Relaxed structures: Al2SiO5

Biaxial strain was applied to Al2SiO5 in the (100) plane. Positive strain is tensile. The atoms and the rest of the lattice relaxed, so that the only stress is the imposed one.

Al2SiO5 (P-1), -1.2% biaxial strain in the (100) plane, relaxed in r2SCAN (VASP):
{"group": "P-1", "cell": {"a": 5.596, "b": 7.037, "c": 7.756, "alpha": 106.0, "beta": 90.03, "gamma": 100.72}, "sites": [["Al", "2i", 0.0417, 0.6747, 0.2958], ["Al", "2i", 0.141, 0.0995, 0.3868], ["Al", "2i", 0.3353, 0.8879, 0.0827], ["Al", "2i", 0.4503, 0.2971, 0.6986], ["O", "2i", 0.0353, 0.7074, 0.0531], ["O", "2i", 0.0704, 0.716, 0.554], ["O", "2i", 0.1398, 0.1201, 0.6318], ["O", "2i", 0.1659, 0.1067, 0.1514], ["O", "2i", 0.255, 0.4989, 0.7269], ["O", "2i", 0.257, 0.5018, 0.2329], ["O", "2i", 0.3185, 0.8783, 0.3169], ["O", "2i", 0.3724, 0.8929, 0.8528], ["O", "2i", 0.4361, 0.2848, 0.9358], ["O", "2i", 0.4538, 0.2764, 0.4545], ["Si", "2i", 0.2061, 0.2966, 0.0643], ["Si", "2i", 0.311, 0.7088, 0.6676]]}

Al2SiO5 (P-1), -1.2% biaxial strain in the (100) plane, relaxed in PBEsol (VASP):
{"group": "P-1", "cell": {"a": 5.615, "b": 7.057, "c": 7.783, "alpha": 106.01, "beta": 90.04, "gamma": 100.72}, "sites": [["Al", "2i", 0.0416, 0.6742, 0.2958], ["Al", "2i", 0.1405, 0.0993, 0.3866], ["Al", "2i", 0.3348, 0.8875, 0.0824], ["Al", "2i", 0.4503, 0.2969, 0.6985], ["O", "2i", 0.0353, 0.7065, 0.0531], ["O", "2i", 0.0701, 0.7156, 0.5538], ["O", "2i", 0.1399, 0.12, 0.632], ["O", "2i", 0.1649, 0.1057, 0.1511], ["O", "2i", 0.2554, 0.4989, 0.7276], ["O", "2i", 0.2576, 0.5017, 0.2339], ["O", "2i", 0.3185, 0.8783, 0.317], ["O", "2i", 0.3729, 0.894, 0.8529], ["O", "2i", 0.4372, 0.2854, 0.9359], ["O", "2i", 0.4528, 0.2765, 0.4547], ["Si", "2i", 0.2065, 0.2965, 0.0643], ["Si", "2i", 0.3115, 0.709, 0.6676]]}

Al2SiO5 (P-1), -2.4% biaxial strain in the (100) plane, relaxed in r2SCAN (VASP):
{"group": "P-1", "cell": {"a": 5.626, "b": 6.952, "c": 7.662, "alpha": 106.0, "beta": 90.06, "gamma": 100.37}, "sites": [["Al", "2i", 0.0413, 0.6737, 0.2956], ["Al", "2i", 0.1413, 0.0996, 0.3871], ["Al", "2i", 0.3348, 0.8868, 0.0821], ["Al", "2i", 0.4503, 0.2975, 0.6985], ["O", "2i", 0.0359, 0.7057, 0.0523], ["O", "2i", 0.0698, 0.7144, 0.5537], ["O", "2i", 0.1402, 0.1192, 0.633], ["O", "2i", 0.1648, 0.1046, 0.1501], ["O", "2i", 0.2544, 0.4991, 0.729], ["O", "2i", 0.258, 0.5014, 0.235], ["O", "2i", 0.3177, 0.8784, 0.3183], ["O", "2i", 0.3735, 0.8955, 0.8522], ["O", "2i", 0.4368, 0.2867, 0.9367], ["O", "2i", 0.4531, 0.2778, 0.4542], ["Si", "2i", 0.2057, 0.2966, 0.0635], ["Si", "2i", 0.3112, 0.709, 0.6668]]}

Al2SiO5 (P-1), -2.4% biaxial strain in the (100) plane, relaxed in PBEsol (VASP):
{"group": "P-1", "cell": {"a": 5.647, "b": 6.971, "c": 7.688, "alpha": 106.01, "beta": 90.08, "gamma": 100.37}, "sites": [["Al", "2i", 0.0412, 0.6732, 0.2955], ["Al", "2i", 0.1408, 0.0995, 0.3869], ["Al", "2i", 0.3343, 0.8863, 0.0817], ["Al", "2i", 0.4502, 0.2973, 0.6985], ["O", "2i", 0.036, 0.7047, 0.0522], ["O", "2i", 0.0695, 0.7139, 0.5536], ["O", "2i", 0.1403, 0.1191, 0.6332], ["O", "2i", 0.1636, 0.1036, 0.1497], ["O", "2i", 0.2548, 0.4992, 0.7298], ["O", "2i", 0.2587, 0.5014, 0.236], ["O", "2i", 0.3177, 0.8783, 0.3185], ["O", "2i", 0.3741, 0.8966, 0.8522], ["O", "2i", 0.4379, 0.2873, 0.9369], ["O", "2i", 0.4519, 0.278, 0.4543], ["Si", "2i", 0.206, 0.2966, 0.0636], ["Si", "2i", 0.3119, 0.7091, 0.6668]]}

Al2SiO5 (P-1), -3.6% biaxial strain in the (100) plane, relaxed in r2SCAN (VASP):
{"group": "P-1", "cell": {"a": 5.66, "b": 6.866, "c": 7.568, "alpha": 106.0, "beta": 90.1, "gamma": 100.05}, "sites": [["Al", "2i", 0.0409, 0.6726, 0.2952], ["Al", "2i", 0.1415, 0.0999, 0.3873], ["Al", "2i", 0.3344, 0.8855, 0.0814], ["Al", "2i", 0.4504, 0.2978, 0.6985], ["O", "2i", 0.0365, 0.704, 0.0513], ["O", "2i", 0.0693, 0.7128, 0.5538], ["O", "2i", 0.1405, 0.1183, 0.6342], ["O", "2i", 0.1636, 0.1025, 0.1487], ["O", "2i", 0.254, 0.4994, 0.7311], ["O", "2i", 0.259, 0.5011, 0.237], ["O", "2i", 0.317, 0.8784, 0.3198], ["O", "2i", 0.3748, 0.8982, 0.8515], ["O", "2i", 0.4376, 0.2886, 0.9378], ["O", "2i", 0.4523, 0.2792, 0.4538], ["Si", "2i", 0.2053, 0.2966, 0.0627], ["Si", "2i", 0.3116, 0.7093, 0.666]]}

Al2SiO5 (P-1), -3.6% biaxial strain in the (100) plane, relaxed in PBEsol (VASP):
{"group": "P-1", "cell": {"a": 5.682, "b": 6.885, "c": 7.593, "alpha": 106.01, "beta": 90.13, "gamma": 100.05}, "sites": [["Al", "2i", 0.0408, 0.6719, 0.2952], ["Al", "2i", 0.1409, 0.0998, 0.3871], ["Al", "2i", 0.3338, 0.885, 0.081], ["Al", "2i", 0.4503, 0.2976, 0.6984], ["O", "2i", 0.0366, 0.703, 0.0512], ["O", "2i", 0.0689, 0.7122, 0.5537], ["O", "2i", 0.1406, 0.1183, 0.6345], ["O", "2i", 0.1622, 0.1015, 0.1482], ["O", "2i", 0.2544, 0.4995, 0.7319], ["O", "2i", 0.2598, 0.501, 0.2381], ["O", "2i", 0.3169, 0.8783, 0.32], ["O", "2i", 0.3754, 0.8995, 0.8515], ["O", "2i", 0.4388, 0.2894, 0.9381], ["O", "2i", 0.451, 0.2794, 0.4538], ["Si", "2i", 0.2057, 0.2966, 0.0627], ["Si", "2i", 0.3122, 0.7094, 0.6659]]}

Al2SiO5 (P-1), -3.6% biaxial strain in the (100) plane, other dimensions held, relaxed in r2SCAN (VASP):
{"group": "P-1", "cell": {"a": 5.56, "b": 6.866, "c": 7.568, "alpha": 74.0, "beta": 89.99, "gamma": 79.27}, "sites": [["Al", "2i", 0.0415, 0.3266, 0.2955], ["Al", "2i", 0.1412, 0.9, 0.3871], ["Al", "2i", 0.3356, 0.1135, 0.0824], ["Al", "2i", 0.4502, 0.7026, 0.6986], ["O", "2i", 0.0376, 0.297, 0.0519], ["O", "2i", 0.0666, 0.2885, 0.553], ["O", "2i", 0.1404, 0.8825, 0.6349], ["O", "2i", 0.1615, 0.898, 0.1487], ["O", "2i", 0.2553, 0.5001, 0.7329], ["O", "2i", 0.2579, 0.4994, 0.2385], ["O", "2i", 0.3204, 0.1198, 0.3213], ["O", "2i", 0.3724, 0.1015, 0.8518], ["O", "2i", 0.4402, 0.7103, 0.9385], ["O", "2i", 0.4507, 0.7193, 0.4541], ["Si", "2i", 0.2052, 0.7032, 0.0637], ["Si", "2i", 0.3107, 0.2913, 0.6665]]}

Al2SiO5 (P-1), -3.6% biaxial strain in the (100) plane, other dimensions held, relaxed in PBEsol (VASP):
{"group": "P-1", "cell": {"a": 5.579, "b": 6.885, "c": 7.593, "alpha": 106.01, "beta": 90.01, "gamma": 100.72}, "sites": [["Al", "2i", 0.0413, 0.6728, 0.2955], ["Al", "2i", 0.1406, 0.0999, 0.3869], ["Al", "2i", 0.3349, 0.886, 0.082], ["Al", "2i", 0.4502, 0.2971, 0.6986], ["O", "2i", 0.0377, 0.7018, 0.0518], ["O", "2i", 0.0661, 0.7107, 0.5528], ["O", "2i", 0.1406, 0.1174, 0.6351], ["O", "2i", 0.16, 0.1009, 0.1482], ["O", "2i", 0.2558, 0.5002, 0.7341], ["O", "2i", 0.2586, 0.5004, 0.2398], ["O", "2i", 0.3203, 0.8802, 0.3216], ["O", "2i", 0.3727, 0.8999, 0.8517], ["O", "2i", 0.4416, 0.2907, 0.9389], ["O", "2i", 0.4494, 0.2811, 0.4541], ["Si", "2i", 0.2057, 0.2969, 0.0638], ["Si", "2i", 0.3114, 0.7088, 0.6665]]}
